Relaxed structures: In2PSb

Films of In2PSb with (11-20) faces were cut to different thicknesses. Each has the bulk's composition, and bare surfaces. The in-plane lattice was held at the bulk's, and all atoms relaxed.

The (11-20) surface of In2PSb (P3m1), 13.3 Å film, relaxed in PBE:
24
Lattice="7.3296 0 0 0 7.6904 0 0 0 24.0985" pbc="T T F"
Sb 0.929 6.209 5.947
P 4.563 1.303 6.65
In 7.027 0.825 6.951
In 3.433 6.768 7.181
In 7.219 5.218 8.438
Sb 0.998 2.62 8.687
In 3.897 2.565 8.806
P 4.631 5.127 8.808
Sb 0.993 6.423 10.792
P 4.651 1.299 10.991
In 7.255 1.345 10.997
In 3.878 6.441 10.983
In 3.878 2.596 13.116
P 4.651 5.144 13.107
In 7.255 5.19 13.101
Sb 0.993 2.578 13.307
P 4.631 1.282 15.29
In 3.897 6.41 15.292
Sb 0.998 6.465 15.412
In 7.219 1.373 15.66
In 3.433 2.923 16.918
In 7.027 4.67 17.148
P 4.563 5.148 17.448
Sb 0.929 2.363 18.152

The (11-20) surface of In2PSb (P3m1), 17.8 Å film, relaxed in PBE:
32
Lattice="7.3296 0 0 0 7.6904 0 0 0 28.5378" pbc="T T F"
Sb 0.917 6.184 5.939
P 4.534 1.287 6.692
In 7.003 0.8 6.924
In 3.402 6.75 7.219
In 7.192 5.202 8.428
Sb 0.985 2.608 8.633
In 3.881 2.551 8.854
P 4.61 5.12 8.86
Sb 0.979 6.412 10.77
In 7.233 1.329 10.928
P 4.635 1.304 11.05
In 3.862 6.446 11.035
In 7.233 5.174 13.066
Sb 0.995 2.588 13.197
In 3.866 2.61 13.193
P 4.639 5.157 13.18
Sb 0.995 6.433 15.341
In 3.866 6.455 15.344
P 4.639 1.312 15.358
In 7.233 1.329 15.472
In 3.862 2.601 17.503
P 4.635 5.149 17.488
In 7.233 5.175 17.61
Sb 0.979 2.567 17.768
P 4.61 1.275 19.678
In 3.881 6.396 19.684
Sb 0.985 6.453 19.905
In 7.192 1.357 20.11
In 3.402 2.905 21.319
In 7.003 4.645 21.614
P 4.534 5.132 21.846
Sb 0.917 2.339 22.599
